Relaxed structures from a DFT study of Ge on Se's site in As2Se3 (P21/c)

They can include metastable forms and reference structures, such as a clean host or a free molecule. Learned potentials proposed many of the starting structures, and made any amorphous part.

A periodic cell (As24GeSe35, charge +1, atomic moments summing to 0.6 μB), relaxed in r2SCAN+rVV10:
60
Lattice="0 9.9959 0 0.1042 0 12.0943 12.9675 0 0.0064" pbc="T T T"
As 12.502 6.672 0.14
As 8.158 6.636 0.194
As 3.849 6.654 0.213
Se 0.15 8.825 1.013
Se 8.854 8.725 1.132
Se 4.518 8.762 1.161
Se 1.906 2.002 1.439
Se 10.496 1.992 1.444
Se 6.2 1.99 1.456
Se 11.071 5.863 1.934
Se 6.64 5.903 1.961
Se 2.257 5.988 1.992
As 1.813 8.248 2.639
As 10.434 8.002 2.824
As 6.085 8.055 2.898
As 0.47 2.935 3.139
As 4.791 3.028 3.162
As 9.078 2.997 3.155
Se 12.626 0.745 4.126
Se 4.186 0.923 4.186
Se 8.502 0.879 4.161
Se 9.037 7.057 4.589
Se 4.612 7.155 4.622
Ge 0.219 8.2 4.649
Se 1.925 3.791 4.814
Se 6.347 3.79 4.845
Se 10.661 3.751 4.84
As 7.002 1.733 5.885
As 2.682 1.777 5.9
As 11.203 1.72 5.962
As 6.121 8.245 6.246
As 10.414 8.232 6.237
As 1.855 8.647 6.484
Se 2.328 6.388 7.09
Se 6.771 6.128 7.177
Se 11.172 6.169 7.161
Se 8.426 2.922 7.497
Se 12.692 2.907 7.485
Se 4.073 2.974 7.499
Se 8.887 9.01 7.991
Se 4.747 9.012 8.098
Se 0.153 9.182 8.148
As 3.984 6.855 8.845
As 8.306 6.847 8.899
As 12.647 6.95 8.926
As 2.667 1.945 9.231
As 7.019 1.894 9.216
As 11.311 1.929 9.255
Se 6.434 4.018 10.199
Se 2.103 4.075 10.213
Se 10.738 4.059 10.222
Se 2.622 7.848 10.632
Se 6.854 7.816 10.646
Se 11.142 7.842 10.64
Se 8.573 1.135 10.904
Se 4.23 1.156 10.903
Se 12.916 1.208 10.909
As 4.921 3.211 11.925
As 9.208 3.206 11.925
As 0.579 3.259 11.936

A periodic cell (As24GeSe35, charge +2), relaxed in r2SCAN+rVV10:
60
Lattice="0 9.9959 0 0.1042 0 12.0943 12.9675 0 0.0064" pbc="T T T"
As 12.44 6.744 0.216
As 8.125 6.779 0.179
Se 8.757 8.847 1.209
Se 4.428 8.861 1.247
Se 0.254 8.758 1.254
Se 2.073 2.334 1.363
Se 10.507 2.076 1.466
Se 6.187 2.166 1.458
Se 6.605 5.935 1.885
Se 10.868 5.931 1.896
Se 2.667 5.873 2.058
As 1.025 4.077 2.597
As 6.075 8.05 2.899
As 10.301 8.053 2.896
As 1.71 7.946 2.977
As 9.099 2.995 3.196
As 4.857 3.121 3.254
Ge 12.606 1.909 3.949
Se 4.262 0.928 4.097
Se 8.56 0.875 4.186
Se 0.23 6.946 4.614
Se 4.687 7.03 4.616
Se 8.92 6.983 4.61
Se 10.907 3.614 4.815
Se 1.501 3.432 4.939
Se 6.447 3.789 4.933
As 2.793 1.498 5.88
As 7.069 1.703 5.936
As 11.357 1.557 6.114
As 1.668 8.126 6.218
As 6.089 8.24 6.215
As 10.323 8.175 6.24
Se 2.365 6.061 7.186
Se 10.933 6.101 7.281
Se 6.705 6.168 7.252
Se 4.074 2.833 7.421
Se 8.454 2.911 7.555
Se 12.715 2.782 7.666
Se 4.495 9.019 7.887
Se 0.193 8.964 7.955
Se 8.841 9.04 7.973
As 3.957 6.861 8.818
As 12.538 6.847 8.938
As 8.217 6.928 8.96
As 2.681 1.862 9.202
As 6.99 1.948 9.244
As 11.287 1.841 9.4
Se 2.061 4.044 10.026
Se 6.425 4.101 10.169
Se 10.754 4.019 10.285
Se 2.615 7.944 10.586
Se 11.191 7.93 10.67
Se 6.77 7.991 10.673
Se 4.267 1.217 10.912
Se 12.932 1.102 11.031
Se 8.51 1.192 10.977
As 0.603 3.263 11.794
As 4.884 3.327 11.888
As 9.162 3.273 11.964
As 4.222 6.926 12.042

A periodic cell (As24GeSe35, charge +2), relaxed in r2SCAN+rVV10:
60
Lattice="0 9.9959 0 0.1042 0 12.0943 12.9675 0 0.0064" pbc="T T T"
As 3.874 6.86 0.102
As 8.133 6.729 0.174
As 12.477 6.802 0.193
Se 8.795 8.754 1.232
Se 0.139 8.872 1.227
Se 4.538 8.87 1.2
Se 1.935 2.143 1.435
Se 6.242 1.977 1.512
Se 10.587 1.683 1.785
Se 2.389 6.006 1.831
Se 6.58 5.872 1.857
Se 10.95 5.865 1.864
As 6.045 7.99 2.886
As 10.353 7.955 2.9
As 1.738 8.091 2.869
As 0.799 3.63 2.956
As 8.82 2.846 3.167
As 4.866 3.054 3.223
Ge 12.071 2.047 3.693
Se 4.293 0.915 4.184
Se 8.394 0.771 4.29
Se 8.932 6.941 4.604
Se 0.337 7.048 4.568
Se 4.607 7.002 4.592
Se 10.538 3.76 4.809
Se 6.528 3.784 4.865
Se 2.124 3.859 4.914
As 2.77 1.73 5.874
As 11.07 1.644 5.972
As 6.912 1.691 6.002
As 10.364 8.149 6.193
As 1.695 8.248 6.211
As 6.039 8.19 6.194
Se 6.662 6.146 7.275
Se 11.025 6.114 7.25
Se 2.37 6.212 7.258
Se 12.703 2.756 7.413
Se 4.149 2.963 7.481
Se 8.43 2.867 7.563
Se 0.138 9.043 7.913
Se 8.859 9.008 7.917
Se 4.54 9.092 7.892
As 8.248 6.917 8.932
As 12.59 6.917 8.935
As 3.922 7.007 8.928
As 11.364 1.823 9.246
As 2.767 1.969 9.23
As 7.162 1.787 9.326
Se 10.767 4.026 10.128
Se 2.173 4.112 10.152
Se 6.849 3.979 10.418
Se 11.163 7.935 10.645
Se 2.533 8.059 10.633
Se 6.872 7.971 10.651
Se 4.373 1.246 10.909
Se 12.997 1.175 10.905
Se 8.761 1.085 11.011
As 9.175 3.342 11.766
As 0.641 3.279 11.852
As 5.039 3.266 11.993

A periodic cell (As24GeSe35, charge +1, atomic moments summing to 0.6 μB), relaxed in r2SCAN+rVV10:
60
Lattice="0 9.9959 0 0.1042 0 12.0943 12.9675 0 0.0064" pbc="T T T"
As 8.091 6.629 0.208
As 3.799 6.65 0.214
As 12.496 6.788 0.264
Se 4.545 8.757 1.126
Se 8.72 8.722 1.185
Se 0.208 8.955 1.156
Se 2.076 1.953 1.369
Se 10.564 1.899 1.464
Se 6.265 1.983 1.452
Se 6.575 5.847 1.955
Se 11.023 5.922 1.981
Se 2.26 6.03 2.029
As 1.99 8.336 2.716
As 6.033 8.003 2.903
As 10.243 7.997 2.907
As 0.566 2.756 3.079
As 9.178 2.943 3.175
As 4.866 3.011 3.163
Ge 12.376 0.584 3.876
Se 8.559 0.849 4.211
Se 4.29 0.892 4.174
Se 8.892 6.924 4.634
Se 4.545 7.073 4.62
Se 0.337 8.128 4.582
Se 10.841 3.63 4.823
Se 1.947 3.688 4.779
Se 6.439 3.777 4.834
As 2.779 1.734 5.881
As 7.034 1.73 5.921
As 11.215 1.596 6.006
As 10.284 8.149 6.246
As 6.027 8.193 6.253
As 1.865 8.556 6.487
Se 2.241 6.266 7.141
Se 6.669 6.093 7.22
Se 11.055 6.118 7.245
Se 12.768 2.801 7.469
Se 8.464 2.921 7.514
Se 4.162 2.972 7.461
Se 8.81 8.949 7.992
Se 4.587 8.956 8.066
Se 0.132 9.106 8.103
As 3.862 6.794 8.895
As 8.221 6.807 8.939
As 12.576 6.903 8.973
As 7.064 1.899 9.232
As 2.765 1.952 9.198
As 11.414 1.877 9.271
Se 6.516 4.027 10.222
Se 10.816 4.003 10.245
Se 2.209 4.086 10.164
Se 6.795 7.798 10.657
Se 2.531 7.863 10.661
Se 11.139 7.883 10.71
Se 8.625 1.107 10.906
Se 4.335 1.157 10.865
Se 13.036 1.198 10.916
As 0.749 3.241 11.941
As 4.981 3.205 11.928
As 9.283 3.169 11.926

A periodic cell (As24GeSe35), relaxed in r2SCAN+rVV10:
60
Lattice="0 9.9959 0 0.1042 0 12.0943 12.9675 0 0.0064" pbc="T T T"
As 3.867 6.825 0.122
As 8.137 6.754 0.142
As 12.432 6.793 0.153
Se 0.133 8.844 1.227
Se 8.779 8.818 1.174
Se 4.525 8.86 1.197
Se 2.1 2.077 1.44
Se 6.264 2.086 1.441
Se 10.434 1.99 1.466
Se 2.337 5.961 1.804
Se 6.608 5.914 1.851
Se 10.918 5.923 1.85
As 1.73 8.045 2.86
As 6.059 8.03 2.874
As 10.319 8.025 2.871
As 0.764 3.304 3.065
As 8.987 2.901 3.18
As 4.839 3.085 3.171
Ge 12.256 1.423 3.752
Se 4.269 0.93 4.133
Se 8.4 0.801 4.175
Se 0.327 7.028 4.576
Se 4.628 7.022 4.581
Se 8.931 6.955 4.58
Se 10.903 3.382 4.726
Se 2.176 3.839 4.888
Se 6.391 3.805 4.888
As 2.757 1.731 5.86
As 6.96 1.719 5.921
As 11.587 1.487 6.178
As 1.719 8.217 6.198
As 6.042 8.221 6.193
As 10.327 8.178 6.184
Se 10.996 6.11 7.204
Se 6.674 6.168 7.244
Se 2.367 6.179 7.266
Se 4.15 2.911 7.489
Se 8.437 2.891 7.49
Se 12.86 2.946 7.616
Se 0.179 9.042 7.904
Se 4.522 9.088 7.892
Se 8.846 9.055 7.91
As 8.252 6.939 8.91
As 12.528 6.923 8.904
As 3.937 6.983 8.922
As 2.744 1.921 9.221
As 7.006 1.949 9.209
As 11.427 2.021 9.342
Se 2.185 4.076 10.15
Se 6.448 4.091 10.177
Se 10.803 4.141 10.316
Se 2.531 8.009 10.627
Se 6.855 7.983 10.621
Se 11.144 7.996 10.619
Se 4.327 1.201 10.912
Se 8.585 1.22 10.899
Se 12.981 1.224 11.02
As 4.94 3.288 11.918
As 9.167 3.3 11.909
As 0.763 3.285 11.975

A periodic cell (As24GeSe35), relaxed in r2SCAN+rVV10:
60
Lattice="0 9.9959 0 0.1042 0 12.0943 12.9675 0 0.0064" pbc="T T T"
As 3.818 6.675 0.197
As 8.108 6.671 0.163
As 12.467 6.69 0.162
Se 0.142 8.849 1.046
Se 4.577 8.784 1.087
Se 8.769 8.757 1.137
Se 2.018 1.935 1.431
Se 10.515 1.934 1.495
Se 6.233 2.002 1.465
Se 6.609 5.881 1.922
Se 10.976 5.878 1.894
Se 2.267 6.044 1.993
As 1.904 8.361 2.626
As 10.304 7.99 2.84
As 6.062 8.043 2.859
As 0.545 2.812 3.16
As 4.811 3.02 3.164
As 9.15 2.952 3.247
Ge 12.316 0.68 3.895
Se 4.224 0.919 4.201
Se 8.461 0.856 4.23
Se 8.91 6.971 4.578
Se 4.573 7.128 4.58
Se 0.338 8.197 4.561
Se 1.99 3.793 4.783
Se 6.351 3.817 4.847
Se 10.773 3.586 4.901
As 2.698 1.804 5.892
As 6.984 1.78 5.938
As 11.406 1.548 6.079
As 6.048 8.242 6.219
As 10.289 8.226 6.184
As 1.895 8.593 6.44
Se 2.295 6.307 7.114
Se 6.708 6.145 7.176
Se 11.066 6.188 7.168
Se 12.83 2.929 7.528
Se 4.108 2.987 7.497
Se 8.411 2.99 7.522
Se 8.827 9.013 7.949
Se 4.617 8.992 8.047
Se 0.176 9.148 8.072
As 3.907 6.823 8.873
As 8.253 6.865 8.897
As 12.582 6.938 8.902
As 2.708 1.964 9.226
As 7.036 1.97 9.242
As 11.406 2.027 9.271
Se 2.173 4.091 10.216
Se 6.443 4.075 10.249
Se 10.823 4.127 10.319
Se 2.552 7.867 10.627
Se 6.816 7.855 10.614
Se 11.143 7.897 10.639
Se 4.294 1.169 10.878
Se 8.621 1.188 10.898
Se 12.965 1.227 10.936
As 4.928 3.212 11.95
As 0.716 3.233 12.004
As 9.264 3.228 11.965

A periodic cell (As24GeSe35, charge -1, atomic moments summing to 0.5 μB), relaxed in r2SCAN+rVV10:
60
Lattice="0 9.9959 0 0.1042 0 12.0943 12.9675 0 0.0064" pbc="T T T"
As 12.406 6.675 0.142
As 3.756 6.811 0.158
As 8.108 6.764 0.157
Se 0.048 8.769 1.147
Se 8.817 8.811 1.192
Se 4.45 8.866 1.178
Se 6.206 2.106 1.442
Se 1.896 2.127 1.469
Se 10.902 5.83 1.857
Se 6.57 5.94 1.861
Se 2.261 5.986 1.864
Se 11.049 1.317 2.249
As 10.355 7.971 2.863
As 1.598 8.13 2.875
As 6.005 8.069 2.853
As 9.31 2.674 3.237
As 4.829 3.088 3.19
As 0.516 3.158 3.222
Ge 12.813 0.892 4.013
Se 4.239 0.967 4.177
Se 8.406 0.751 4.404
Se 0.27 7.002 4.586
Se 8.908 6.987 4.582
Se 4.582 7.074 4.572
Se 6.469 3.82 4.817
Se 2.111 3.88 4.858
Se 10.498 3.747 4.984
As 11.348 1.699 5.948
As 2.719 1.816 5.883
As 6.922 1.784 5.997
As 10.306 8.233 6.173
As 1.628 8.275 6.177
As 5.997 8.252 6.198
Se 2.338 6.236 7.218
Se 6.633 6.189 7.234
Se 10.977 6.183 7.22
Se 12.804 2.921 7.469
Se 4.098 2.995 7.527
Se 8.362 2.98 7.593
Se 0.119 9.085 7.913
Se 4.488 9.112 7.91
Se 8.816 9.056 7.925
As 8.212 6.943 8.914
As 3.873 7.007 8.918
As 12.532 6.952 8.906
As 2.656 2.006 9.241
As 11.388 1.991 9.208
As 7.006 1.985 9.333
Se 10.789 4.153 10.134
Se 2.092 4.141 10.204
Se 6.355 4.114 10.247
Se 11.117 7.945 10.629
Se 2.458 8.018 10.626
Se 6.835 8 10.637
Se 4.206 1.219 10.93
Se 12.925 1.232 10.931
Se 8.66 1.318 11.012
As 9.336 3.406 11.891
As 0.595 3.283 11.972
As 4.845 3.283 11.962

A periodic cell (As24GeSe35, charge +1, atomic moments summing to 0.6 μB), relaxed in r2SCAN+rVV10:
60
Lattice="0 9.9959 0 0.1042 0 12.0943 12.9675 0 0.0064" pbc="T T T"
As 3.775 6.837 0.142
As 8.095 6.784 0.178
As 12.411 6.799 0.174
Se 8.804 8.81 1.23
Se 0.098 8.869 1.239
Se 4.45 8.869 1.21
Se 1.97 2.164 1.413
Se 6.202 2.03 1.504
Se 6.556 5.937 1.866
Se 10.923 5.881 1.865
Se 2.271 5.988 1.853
Se 10.832 1.529 1.986
As 5.983 8.045 2.895
As 10.33 7.971 2.908
As 1.672 8.08 2.901
As 0.61 3.274 3.113
As 9.146 2.785 3.2
As 4.861 3.105 3.252
Ge 12.523 1.111 3.765
Se 4.277 0.959 4.201
Se 8.46 0.768 4.342
Se 0.269 7.04 4.601
Se 4.565 7.029 4.6
Se 8.905 6.952 4.61
Se 10.58 3.726 4.909
Se 2.074 3.816 4.904
Se 6.503 3.799 4.884
As 2.775 1.746 5.923
As 11.205 1.666 5.949
As 6.944 1.708 5.976
As 5.99 8.211 6.215
As 10.303 8.188 6.201
As 1.642 8.268 6.215
Se 2.304 6.226 7.264
Se 6.62 6.166 7.285
Se 10.969 6.151 7.262
Se 12.724 2.852 7.469
Se 4.156 3.004 7.502
Se 8.406 2.898 7.576
Se 0.106 9.094 7.919
Se 4.48 9.103 7.91
Se 8.8 9.067 7.925
As 3.856 7.01 8.942
As 8.205 6.963 8.933
As 12.522 6.974 8.939
As 11.347 1.911 9.248
As 2.721 2.028 9.227
As 7.098 1.812 9.283
Se 10.668 4.101 10.12
Se 2.163 4.168 10.168
Se 6.767 4.011 10.412
Se 2.46 8.053 10.646
Se 6.82 8.007 10.653
Se 11.101 7.99 10.655
Se 4.314 1.242 10.903
Se 12.969 1.279 10.926
Se 8.669 1.142 11.016
As 8.973 3.439 11.678
As 0.659 3.351 11.925
As 4.931 3.241 12.026

A periodic cell (As48GeSe71, charge -2), relaxed in r2SCAN+rVV10:
120
Lattice="0.1042 9.9959 12.0943 -0.1042 9.9959 -12.0943 -12.9675 9.9959 -0.0064" pbc="T T T"
Se -2.454 11.949 -10.652
Se -6.489 15.927 -10.225
As -11.675 18.548 -9.083
As -3.776 12.958 -8.875
Se -4.494 10.858 -7.915
Ge -12.534 20.823 -7.882
Se -12.849 17.128 -7.46
Se -8.518 17.066 -7.523
Se -2.131 13.55 -7.226
Se -6.593 13.805 -7.233
As -10.55 21.455 -6.438
As -1.442 11.454 -6.226
As -5.955 11.751 -6.181
As -2.735 8.208 -5.899
As -7.066 18.256 -5.941
As -11.41 18.248 -5.845
Se -10.716 16.189 -4.853
Se -6.407 16.204 -4.884
Se -2.065 16.168 -4.876
Se -2.11 6.154 -4.825
Se -0.19 12.812 -4.614
Se -8.866 13.01 -4.638
Se -4.515 12.954 -4.605
Se -4.239 9.081 -4.176
Se -8.55 19.105 -4.199
Se -4.229 19.088 -4.222
Se -12.904 19.058 -4.095
As -0.545 6.925 -3.152
As -4.863 6.977 -3.175
As -9.129 16.992 -3.192
As -4.816 16.977 -3.219
As -0.501 16.962 -3.182
As -10.11 22.137 -3.014
As -1.611 11.921 -2.853
As -10.267 11.998 -2.915
As -5.953 11.994 -2.88
As -6.099 22.111 -2.872
Se -10.856 14.131 -1.966
Se -6.528 14.115 -1.887
Se -2.202 14.063 -1.882
Se -2.276 4.092 -1.839
Se -10.857 24.139 -1.824
Se -10.534 17.996 -1.463
Se -6.208 17.981 -1.478
Se -1.894 17.972 -1.479
Se -1.936 7.949 -1.427
Se -6.25 7.998 -1.441
Se -0.046 1.243 -1.235
Se -8.696 11.224 -1.244
Se -4.416 11.199 -1.185
Se -0.034 11.208 -1.171
Se -4.476 21.194 -1.239
Se -8.668 21.257 -1.206
As -3.725 13.25 -0.159
As -12.329 13.295 -0.203
As -8.076 13.278 -0.177
As -3.796 3.199 -0.132
As -12.358 23.274 -0.144
As -8.063 23.272 -0.102
As -9.125 16.776 0.13
As -4.808 16.756 0.127
As -0.518 6.736 0.163
As -4.865 6.755 0.157
As -0.388 16.814 0.215
As -9.356 26.688 0.186
Se -8.601 8.783 1.15
Se -4.181 8.803 1.2
Se -12.83 18.795 1.18
Se -8.473 18.834 1.166
Se -4.168 18.809 1.175
Se -0.137 18.981 1.237
Se -10.886 12.087 1.324
Se -6.698 12.066 1.436
Se -10.971 22.001 1.449
Se -2.368 12.004 1.459
Se -6.668 22.011 1.492
Se -10.643 15.913 1.832
Se -6.339 15.925 1.845
Se -10.934 26.031 1.823
Se -2.021 5.887 1.885
Se -1.977 15.92 1.877
As -7.034 8.064 2.814
As -11.249 18.02 2.843
As -6.914 18.049 2.846
As -2.622 8.006 2.869
As -2.626 18.022 2.878
As -12.346 13.031 3.058
As -12.381 23.035 3.139
As -8.156 13.022 3.179
As -3.788 13.02 3.179
As -8.067 23.038 3.192
Se -8.657 10.843 4.065
Se -4.408 10.931 4.21
Se -0.011 10.931 4.182
Se -8.686 20.925 4.183
Se -4.022 6.981 4.581
Se -12.629 16.987 4.566
Se -8.334 17.044 4.566
Se -4.041 16.98 4.6
Se -6.539 13.85 4.798
Se -2.199 13.806 4.836
Se -10.831 23.841 4.818
Se -10.825 13.695 4.86
As -5.956 11.829 5.916
As -1.553 11.76 5.888
As -10.2 21.792 5.887
As -2.614 8.216 6.166
As -11.252 18.234 6.172
As -6.954 18.265 6.194
Se -10.559 16.171 7.191
Se -6.347 16.208 7.254
Se -4.514 13.033 7.493
Se -0.172 12.993 7.494
Se -8.587 13.279 7.624
Se -12.791 19.067 7.864
Se -8.481 19.1 7.903
As -9.067 16.968 8.921
As -1.565 11.987 9.234
Se -6.358 14.195 10.375
Se -10.516 18.008 10.598

A periodic cell (As48GeSe71), relaxed in r2SCAN+rVV10:
120
Lattice="0.1042 9.9959 12.0943 -0.1042 9.9959 -12.0943 -12.9675 9.9959 -0.0064" pbc="T T T"
Se -2.498 12.001 -10.634
Se -6.44 15.891 -10.256
As -11.32 18.057 -9.246
As -3.909 13.027 -8.89
Se -4.522 10.898 -7.928
Se -12.752 17.049 -7.536
Se -8.424 17.008 -7.529
Ge -12.662 21.064 -7.542
Se -6.659 13.793 -7.245
Se -2.351 13.776 -7.224
As -6.012 11.744 -6.186
As -1.694 11.717 -6.135
As -10.177 21.455 -6.107
As -2.722 8.259 -5.913
As -11.344 18.223 -5.916
As -7.012 18.221 -5.926
Se -2.062 6.199 -4.884
Se -10.702 16.162 -4.877
Se -6.359 16.169 -4.884
Se -2.064 16.177 -4.864
Se -8.91 12.952 -4.631
Se -4.647 12.983 -4.568
Se -8.938 22.981 -4.59
Se -0.361 12.897 -4.496
Se -4.235 9.102 -4.193
Se -12.866 19.082 -4.204
Se -8.506 19.063 -4.186
Se -4.222 19.079 -4.204
As -4.811 6.975 -3.209
As -0.491 6.965 -3.209
As -9.128 16.941 -3.209
As -4.802 16.96 -3.203
As -0.489 16.961 -3.195
As -10.334 11.956 -2.914
As -6.067 11.983 -2.852
As -10.346 21.972 -2.862
As -6.016 21.972 -2.862
As -1.789 11.964 -2.782
Se -10.902 14.102 -1.975
Se -2.289 4.099 -1.877
Se -6.643 14.11 -1.867
Se -10.94 24.089 -1.879
Se -2.34 14.102 -1.807
Se -6.231 7.97 -1.486
Se -1.896 7.986 -1.484
Se -10.537 17.956 -1.488
Se -6.221 17.972 -1.485
Se -1.887 18.001 -1.475
Se -0.122 1.22 -1.23
Se -8.789 11.2 -1.206
Se -0.157 11.199 -1.154
Se -8.772 21.191 -1.194
Se -4.441 21.188 -1.195
Se -4.533 11.211 -1.143
As -12.402 13.283 -0.241
As -8.179 13.27 -0.165
As -8.111 23.24 -0.15
As -3.783 3.245 -0.147
As -3.855 13.263 -0.101
As -12.447 23.246 -0.146
As -4.828 6.753 0.118
As -0.511 6.751 0.122
As -9.146 16.736 0.126
As -4.829 16.75 0.123
As -9.154 26.731 0.111
As -0.492 16.81 0.151
Se -8.488 8.794 1.148
Se -4.179 8.806 1.164
Se -12.802 18.79 1.162
Se -8.499 18.792 1.166
Se -4.194 18.807 1.169
Se -12.777 28.86 1.179
Se -11.032 12.035 1.343
Se -11.04 22.024 1.448
Se -6.719 22.014 1.448
Se -2.433 12.029 1.47
Se -6.783 12.063 1.461
Se -2.026 5.909 1.841
Se -10.664 15.87 1.829
Se -6.34 15.9 1.844
Se -10.671 25.917 1.842
Se -2.005 15.944 1.864
As -6.918 8.016 2.827
As -2.604 8.031 2.834
As -11.245 17.986 2.832
As -6.925 18.021 2.836
As -2.629 18.052 2.852
As -12.596 12.946 2.958
As -8.159 13.028 3.219
As -3.828 13.028 3.202
As -12.452 23.027 3.171
As -8.125 23.022 3.174
Se -8.72 20.896 4.149
Se -8.63 10.851 4.15
Se -4.401 10.902 4.188
Se -0.069 10.907 4.166
Se -4.004 7.018 4.562
Se -12.661 16.973 4.551
Se -8.331 16.999 4.558
Se -4.014 17.024 4.576
Se -10.879 23.794 4.843
Se -11.219 13.43 4.934
Se -6.571 13.8 4.873
Se -2.243 13.806 4.856
As -5.901 11.747 5.915
As -1.58 11.752 5.888
As -10.224 21.734 5.875
As -11.269 18.216 6.138
As -2.604 8.23 6.17
As -6.946 18.232 6.163
Se -10.616 16.157 7.168
Se -6.274 16.187 7.212
Se -4.506 12.987 7.506
Se -0.19 12.981 7.488
Se -8.474 19.049 7.882
Se -12.762 19.067 7.873
As -9.047 16.919 8.861
As -1.605 11.973 9.208
Se -6.482 14.095 10.235
Se -10.438 17.954 10.591

A periodic cell (As48GeSe71, charge +2), relaxed in r2SCAN+rVV10:
120
Lattice="0.1042 9.9959 12.0943 -0.1042 9.9959 -12.0943 -12.9675 9.9959 -0.0064" pbc="T T T"
Se -12.761 18.821 -10.854
Se -2.465 12.024 -10.522
Se -6.444 15.894 -10.281
As -10.89 17.985 -9.325
As -3.973 12.999 -8.86
Ge -0.918 9.275 -8.579
Se -4.515 10.879 -7.852
Se -12.681 17.185 -7.628
Se -8.443 16.985 -7.544
Se -6.677 13.797 -7.229
Se -2.519 13.906 -7.169
As -1.002 12.102 -6.742
As -6.037 11.756 -6.157
As -10.22 21.845 -6.202
As -2.733 8.219 -5.916
As -7.075 18.261 -5.917
As -11.296 18.346 -5.831
Se -2.048 6.174 -4.89
Se -10.765 16.199 -4.917
Se -6.425 16.201 -4.884
Se -2.083 16.254 -4.867
Se -0.067 13.155 -4.728
Se -4.613 12.984 -4.594
Se -8.8 22.965 -4.568
Se -9.02 13.07 -4.515
Se -4.205 9.108 -4.23
Se -12.929 19.119 -4.232
Se -8.626 19.073 -4.208
Se -4.272 19.119 -4.196
As -4.805 6.977 -3.229
As -0.515 6.996 -3.193
As -9.198 16.945 -3.206
As -4.849 16.99 -3.225
As -0.459 16.993 -3.233
As -1.585 12.053 -3.101
As -6.009 11.994 -2.868
As -10.27 21.977 -2.878
As -10.41 12.037 -2.771
As -5.954 21.937 -2.834
Se -2.205 14.114 -1.992
Se -10.858 24.094 -1.879
Se -2.284 4.095 -1.801
Se -6.605 14.094 -1.84
Se -10.975 14.103 -1.653
Se -6.207 7.993 -1.51
Se -1.941 8.008 -1.499
Se -10.585 17.988 -1.492
Se -6.259 17.999 -1.482
Se -0.103 11.216 -1.354
Se -1.849 17.967 -1.442
Se -4.355 11.193 -1.284
Se -8.807 11.2 -1.16
Se -8.735 21.166 -1.194
Se -4.368 21.152 -1.158
Se -0.157 1.202 -1.104
As -3.695 13.23 -0.247
As -12.436 23.224 -0.221
As -3.773 3.213 -0.085
As -8.082 13.217 -0.108
As -8.079 23.198 -0.124
As -12.564 13.229 0.024
As -9.042 26.703 0.031
As -4.801 6.772 0.108
As -0.55 6.784 0.125
As -9.209 16.749 0.122
As -4.891 16.724 0.073
As -0.437 16.745 0.094
Se -12.866 18.848 1.137
Se -8.541 18.813 1.149
Se -4.104 18.774 1.135
Se -8.52 8.78 1.166
Se -4.228 8.84 1.16
Se -6.619 11.955 1.411
Se -2.337 11.999 1.396
Se -11.071 21.994 1.407
Se -6.726 21.957 1.497
Se -2.06 5.957 1.843
Se -11.315 12.002 1.774
Se -1.885 15.77 1.773
Se -10.737 15.943 1.835
Se -6.351 15.935 1.84
Se -10.532 25.825 1.791
As -6.887 8.002 2.841
As -2.635 8.076 2.833
As -2.771 17.735 2.791
As -11.296 18.078 2.818
As -6.981 18.06 2.821
As -8.027 12.96 3.128
As -3.756 13 3.132
As -12.471 23.005 3.141
As -8.141 22.998 3.199
As -12.476 13.351 3.49
Se -8.634 10.881 4.195
Se -4.321 10.897 4.169
Se -0.059 10.918 4.204
Se -8.771 20.926 4.258
Se -4.034 7.073 4.581
Se -4.095 16.941 4.622
Se -8.356 17.049 4.556
Se -12.683 17.082 4.575
Se -6.503 13.784 4.826
Se -2.22 13.815 4.829
Se -10.604 13.935 4.847
Se -10.906 23.847 4.797
As -5.838 11.745 5.896
As -1.566 11.786 5.925
As -10.288 21.837 5.955
As -6.955 18.299 6.138
As -2.635 8.309 6.176
As -11.276 18.323 6.153
Se -6.242 16.23 7.147
Se -10.62 16.26 7.188
Se -4.473 12.986 7.521
Se -0.192 13.036 7.544
Se -12.771 19.14 7.907
Se -8.428 19.125 7.882
As -9.023 16.989 8.828
As -1.581 11.989 9.27
Se -6.426 14.052 10.271
Se -10.396 17.959 10.605
